Computed properties of LaLuP2 (P4/mmm)

This crystal was derived from LaYP2 (R-3m) by replacing Y by Lu, then rearranging the Lu and La atoms into a pattern of space group P2/m.

Structure relaxed by r2SCAN in the program VASP. Relaxed separately: PBEsol (VASP) and the machine-learned potential PET-OMat-S.

Computing times, on virtual CPUs of a shared Intel Xeon server
Method | k-points | One run
r2SCAN (VASP) | 9×9×6 | not given
r2SCAN (GPAW) | 9×9×6 | 15 min on 2 CPUs
PBEsol (VASP) | 9×9×6 | not given
SCAN (GPAW) | 9×9×6 | 16 min on 2 CPUs
r2SCAN-L (VASP) | 9×9×6 | not given
HSE06 (VASP) | 8×8×6 | not given
HSE12s (VASP) | 8×8×6 | not given
PET-OMat-S | n/a | under 1 s on 1 CPU
One run is the wall time to compute the 4-atom cell from scratch, at fixed geometry with those k-points, plus any analysis of its bands, orbitals and charges, which differs between methods. HSE06 (VASP) takes its exact exchange from every second k-point along each axis.

The formation energy's elemental references include orthorhombic P. The density of states is a broadened average over interpolated bands, and can be 20% or more from the value at the Fermi level itself.

The crystal is tetragonal (P4/mmm). Its primitive cell in POSCAR format:
LaLuP2
1.0
2.0619 -1.1905 3.3671
2.0619 3.5714 0
-4.1109 2.3734 3.3565
P Lu La
2 1 1
Direct
0 0 0.5
0.5 0.5 0
0 0 0
0.5 0.5 0.5

Property | r2SCAN | PBEsol | PET-OMat-S
Formation energy (eV/atom) | −1.710 | −1.483 | −1.504
Volume per atom (Å³) | 24.72 | 23.66 | 24.57
Bulk modulus (GPa) | 82 | 83 | 77
Density of states at E_F (states/eV per atom) | 0.06 | 0.11 | n/a
Shear modulus (GPa) | 56 | 54 | 49
Debye temperature from elasticity (K) | 337 | 330 | 316

It has no band gap in r2SCAN. It has none in HSE06 or HSE12s either.

At 0 K, PET-OMat-S finds no imaginary vibration in a supercell of 32 atoms.